Relaxed structures: Zn8S5Te3

The amount of Al in Zn8S5Te3 was varied, by putting it in place of one Zn atom (site 6 of 8) in cells of 32 and 16 atoms. In each cell the atoms and the lattice relaxed.

Zn8S5Te3 (Cm), relaxed in PBEsol:
{"group": "Cm", "cell": {"a": 26.933, "b": 3.978, "c": 6.873, "beta": 104.64}, "sites": [["S", "2a", 0.0922, 0.5, 0.9339], ["S", "2a", 0.096, 0, 0.421], ["S", "2a", 0.2158, 0.5, 0.3746], ["S", "2a", 0.346, 0.5, 0.1724], ["S", "2a", 0.4708, 0, 0.1494], ["Te", "2a", 0.2147, 0, 0.8864], ["Te", "2a", 0.3408, 0, 0.6761], ["Te", "2a", 0.4725, 0.5, 0.6371], ["Zn", "2a", 0.0034, 0.5, 0.8699], ["Zn", "2a", 0.0063, 0, 0.3168], ["Zn", "2a", 0.1147, 0, 0.7851], ["Zn", "2a", 0.1255, 0.5, 0.287], ["Zn", "2a", 0.2417, 0, 0.5528], ["Zn", "2a", 0.2556, 0.5, 0.1067], ["Zn", "2a", 0.3743, 0.5, 0.5156], ["Zn", "2a", 0.3794, 0, 0.0651]]}

Zn8S5Te3 (Cm), relaxed in r2SCAN+rVV10+SOC:
{"group": "Cm", "cell": {"a": 27.024, "b": 3.988, "c": 6.888, "beta": 104.65}, "sites": [["S", "2a", 0.0923, 0.5, 0.9341], ["S", "2a", 0.0958, 0, 0.4209], ["S", "2a", 0.2157, 0.5, 0.375], ["S", "2a", 0.346, 0.5, 0.1724], ["S", "2a", 0.4708, 0, 0.1486], ["Te", "2a", 0.2148, 0, 0.8872], ["Te", "2a", 0.3407, 0, 0.6753], ["Te", "2a", 0.4724, 0.5, 0.637], ["Zn", "2a", 0.0036, 0.5, 0.8694], ["Zn", "2a", 0.0062, 0, 0.3164], ["Zn", "2a", 0.1149, 0, 0.7855], ["Zn", "2a", 0.1255, 0.5, 0.2873], ["Zn", "2a", 0.2416, 0, 0.5532], ["Zn", "2a", 0.2557, 0.5, 0.1074], ["Zn", "2a", 0.3744, 0.5, 0.5158], ["Zn", "2a", 0.3794, 0, 0.0645]]}

Al substituting for Zn (site 6 of 8) in Zn8S5Te3 (Cm), 6.25% Al, relaxed in r2SCAN:
32
Lattice="1.7676 -4.0627 -6.6719 -1.7674 -4.0627 6.6719 -11.7795 2.0318 -6.6721" pbc="T T T"
S -6.712 -1.993 -10.162
Te -10.511 -2.026 -8.727
Zn -7.998 -1.988 -8.211
S -3.987 -2.029 -7.024
Te -7.463 -4.062 -6.742
Te -7.45 0 -6.698
Zn -4.867 -4.063 -6.196
S -11.287 -4.061 -5.274
S -11.373 -0.001 -5.324
S -1.224 -4.059 -5.164
Zn 1.065 -4.099 -4.658
Al -9.028 -4.062 -4.584
Zn -9.083 -0.001 -4.614
Te -4.862 -4.066 -3.608
Te -4.891 0.003 -3.599
S -8.476 -2.07 -3.489
Zn -2.295 -4.067 -2.97
Zn -6.179 -6.08 -2.674
Zn -6.171 -2.045 -2.675
Te -12.276 -2.036 -2.055
S -2.055 -6.094 -1.681
S -2.085 -2.031 -1.703
Zn -9.763 -2.074 -1.539
Zn 0.108 -2.03 -0.953
Zn 0.151 -6.095 -0.941
S -5.756 -2.033 -0.353
Zn -3.446 -6.092 0.245
Zn -3.446 -2.032 0.243
Zn -6.647 -4.062 0.478
S -2.999 -4.065 1.513
Zn -0.708 -4.025 2.017
Zn -4.088 -4.058 3.703

Al substituting for Zn (site 6 of 8) in Zn8S5Te3 (Cm), 6.25% Al, relaxed in PBEsol:
32
Lattice="1.7571 -4.0335 -6.6274 -1.7569 -4.0334 6.6273 -11.692 2.017 -6.6229" pbc="T T T"
S -6.652 -2.012 -10.084
Te -10.436 -2.013 -8.668
Zn -7.938 -1.98 -8.154
S -3.959 -2.017 -6.98
Te -7.406 -4.033 -6.683
Te -7.389 0 -6.654
Zn -4.829 -4.033 -6.147
S -11.288 -0.001 -5.275
S -11.225 -4.032 -5.228
S -1.225 -4.031 -5.133
Zn 1.053 -4.065 -4.632
Zn -9.016 -0.002 -4.595
Al -8.963 -4.033 -4.526
Te -4.826 -4.036 -3.575
Te -4.84 0.003 -3.577
S -8.405 -2.021 -3.456
Zn -2.27 -4.038 -2.949
Zn -6.137 -6.045 -2.658
Zn -6.129 -2.022 -2.659
Te -12.191 -2.021 -2.04
S -2.041 -6.051 -1.673
S -2.067 -2.016 -1.692
Zn -9.692 -2.052 -1.526
Zn 0.15 -6.051 -0.925
Zn 0.112 -2.016 -0.938
S -5.717 -2.016 -0.353
Zn -3.424 -6.05 0.24
Zn -3.425 -2.017 0.239
Zn -6.591 -4.033 0.474
S -2.986 -4.035 1.497
Zn -0.708 -4.001 1.997
Zn -4.042 -4.029 3.678

Al substituting for Zn (site 6 of 8) in Zn8S5Te3 (Cm), 6.25% Al, relaxed in r2SCAN+rVV10+SOC:
32
Lattice="1.7583 -4.0476 -6.633 -1.7579 -4.0477 6.6332 -11.7286 2.0245 -6.6364" pbc="T T T"
S -6.684 -1.991 -10.105
Te -10.467 -2.019 -8.679
Zn -7.965 -1.981 -8.161
S -3.973 -2.022 -6.986
Te -7.426 -4.047 -6.704
Te -7.415 0 -6.656
Zn -4.841 -4.047 -6.16
S -11.321 -0.001 -5.29
S -11.239 -4.045 -5.239
S -1.221 -4.044 -5.141
Zn 1.061 -4.082 -4.636
Al -8.987 -4.047 -4.555
Zn -9.045 0.001 -4.585
Te -4.84 -4.051 -3.583
Te -4.868 0.003 -3.574
S -8.438 -2.056 -3.472
Zn -2.281 -4.053 -2.956
Zn -6.163 -6.058 -2.665
Zn -6.155 -2.037 -2.666
Te -12.223 -2.027 -2.045
S -2.047 -6.071 -1.676
S -2.076 -2.024 -1.699
Zn -9.72 -2.067 -1.529
Zn 0.149 -6.072 -0.93
Zn 0.107 -2.023 -0.945
S -5.732 -2.026 -0.352
Zn -3.434 -6.069 0.24
Zn -3.433 -2.025 0.238
Zn -6.612 -4.047 0.475
S -2.986 -4.05 1.497
Zn -0.704 -4.012 2
Zn -4.063 -4.043 3.679

Al substituting for Zn (site 6 of 8) in Zn8S5Te3 (Cm), 6.25% Al, relaxed in HSE06:
32
Lattice="1.7756 -4.0727 -6.719 -1.7778 -4.0711 6.7174 -11.8955 2.0315 -6.7326" pbc="T T T"
S -6.787 -1.992 -10.245
Te -10.606 -2.036 -8.804
Zn -8.077 -1.994 -8.283
S -4.021 -2.037 -7.075
Te -7.546 -4.075 -6.803
Te -7.525 -0.003 -6.757
Zn -4.937 -4.074 -6.247
S -11.486 -0.008 -5.382
S -11.389 -4.078 -5.335
S -1.235 -4.071 -5.186
Zn 1.069 -4.108 -4.686
Zn -9.175 -0.006 -4.67
Al -9.117 -4.074 -4.637
Te -4.918 -4.074 -3.644
Te -4.942 0.003 -3.632
S -8.561 -2.084 -3.525
Zn -2.341 -4.077 -2.999
Zn -6.241 -6.094 -2.691
Zn -6.236 -2.047 -2.69
Te -12.383 -2.049 -2.086
S -2.075 -6.108 -1.696
S -2.108 -2.037 -1.717
Zn -9.853 -2.08 -1.565
Zn 0.15 -6.111 -0.957
Zn 0.103 -2.038 -0.966
S -5.801 -2.037 -0.357
Zn -3.475 -6.107 0.25
Zn -3.478 -2.039 0.251
Zn -6.721 -4.073 0.476
S -3.017 -4.077 1.535
Zn -0.712 -4.041 2.033
Zn -4.137 -4.067 3.718

Al substituting for Zn (site 6 of 8) in Zn8S5Te3 (Cm), 12.5% Al, relaxed in r2SCAN (doubtful):
16
Lattice="0 -4.1272 0 1.7362 0 -6.6188 11.789 2.0636 6.6765" pbc="T T T"
S 2.214 -2.064 -5.255
Al 4.468 -2.064 -4.493
S 5.039 0 -3.472
Zn 7.359 0 -2.592
Te 1.245 0 -2.031
Zn 3.752 0 -1.506
S 7.773 0 -0.273
Te 4.313 -2.064 -0.051
Zn 10.092 0 0.285
Zn 6.905 -2.064 0.515
S 10.561 -2.064 1.521
Zn 12.854 -2.064 2.033
Te 6.883 -2.064 3.106
Zn 9.465 -2.064 3.695
S 9.707 0 4.952
Zn 11.899 0 5.713

Al substituting for Zn (site 6 of 8) in Zn8S5Te3 (Cm), 12.5% Al, relaxed in PBEsol:
16
Lattice="0 -4.0891 0 1.7238 0 -6.5795 11.7254 2.0445 6.6425" pbc="T T T"
S 2.182 -2.045 -5.223
Al 4.435 -2.045 -4.474
S 5.028 0 -3.439
Zn 7.318 0 -2.57
Te 1.235 0 -2.027
Zn 3.726 0 -1.499
S 7.731 0 -0.269
Te 4.298 -2.045 -0.049
Zn 10.033 0 0.289
Zn 6.872 -2.045 0.519
S 10.491 -2.045 1.515
Zn 12.772 -2.045 2.02
Te 6.855 -2.045 3.092
Zn 9.423 -2.045 3.679
S 9.654 0 4.927
Zn 11.834 0 5.689

Al substituting for Zn (site 6 of 8) in Zn8S5Te3 (Cm), 12.5% Al, relaxed in r2SCAN+rVV10+SOC:
16
Lattice="0 -4.1131 0 1.7261 0 -6.5757 11.7346 2.0566 6.6367" pbc="T T T"
S 2.203 -2.057 -5.212
Al 4.446 -2.057 -4.47
S 5.015 0 -3.454
Zn 7.313 0 -2.576
Te 1.235 0 -2.016
Zn 3.731 0 -1.495
S 7.733 0 -0.266
Te 4.3 -2.057 -0.052
Zn 10.039 0 0.285
Zn 6.882 -2.057 0.518
S 10.509 -2.057 1.508
Zn 12.796 -2.057 2.017
Te 6.852 -2.057 3.097
Zn 9.427 -2.057 3.674
S 9.661 0 4.919
Zn 11.843 0 5.684

Al substituting for Zn (site 6 of 8) in Zn8S5Te3 (Cm), 12.5% Al, relaxed in HSE06:
16
Lattice="0 -4.1428 0 1.753 0 -6.6651 11.8472 2.0714 6.7087" pbc="T T T"
S 2.246 -2.071 -5.29
Al 4.505 -2.071 -4.527
S 5.061 0 -3.508
Zn 7.405 0 -2.627
Te 1.255 0 -2.046
Zn 3.776 0 -1.52
S 7.813 0 -0.293
Te 4.326 -2.071 -0.049
Zn 10.146 0 0.28
Zn 6.936 -2.071 0.506
S 10.619 -2.071 1.528
Zn 12.925 -2.071 2.039
Te 6.917 -2.071 3.109
Zn 9.511 -2.071 3.713
S 9.757 0 4.982
Zn 11.965 0 5.74
